Relaxed structures: Ba2CaTe3

In Ba2CaTe3, every Te atom was replaced by S or Se. Each began in the structure of Ba2CaTe3, and the atoms and the lattice relaxed within its symmetry.

Ba2CaTe3 (P-3m1), relaxed in LDA (GPAW):
{"group": "P-3m1", "cell": {"a": 4.704, "c": 11.554}, "sites": [["Ba", "2d", "1/3", "2/3", 0.3221], ["Ca", "1a", 0, 0, 0], ["Te", "1b", 0, 0, 0.5], ["Te", "2d", "1/3", "2/3", 0.8564]]}

Ba2CaSe3 (P-3m1), relaxed in LDA (GPAW):
{"group": "P-3m1", "cell": {"a": 4.428, "c": 10.886}, "sites": [["Ba", "2d", "1/3", "2/3", 0.3214], ["Ca", "1a", 0, 0, 0], ["Se", "1b", 0, 0, 0.5], ["Se", "2d", "1/3", "2/3", 0.8572]]}

Ba2CaSe3 (P-3m1), held on the lattice of Ba2CaTe3, relaxed in r2SCAN (our DFT code):
{"group": "P-3m1", "cell": {"a": 4.828, "c": 11.874}, "sites": [["Ba", "2d", "1/3", "2/3", 0.3241], ["Ca", "1a", 0, 0, 0], ["Se", "1b", 0, 0, 0.5], ["Se", "2d", "1/3", "2/3", 0.8522]]}

Ba2CaSe3 (P-3m1), held on the lattice of Ba2CaTe3, relaxed in PBEsol (our DFT code):
{"group": "P-3m1", "cell": {"a": 4.752, "c": 11.669}, "sites": [["Ba", "2d", "1/3", "2/3", 0.324], ["Ca", "1a", 0, 0, 0], ["Se", "1b", 0, 0, 0.5], ["Se", "2d", "1/3", "2/3", 0.8521]]}

Ba2CaSe3 (P-3m1), held on the lattice of Ba2CaTe3, relaxed in LDA (GPAW):
{"group": "P-3m1", "cell": {"a": 4.704, "c": 11.554}, "sites": [["Ba", "2d", "1/3", "2/3", 0.3234], ["Ca", "1a", 0, 0, 0], ["Se", "1b", 0, 0, 0.5], ["Se", "2d", "1/3", "2/3", 0.8535]]}
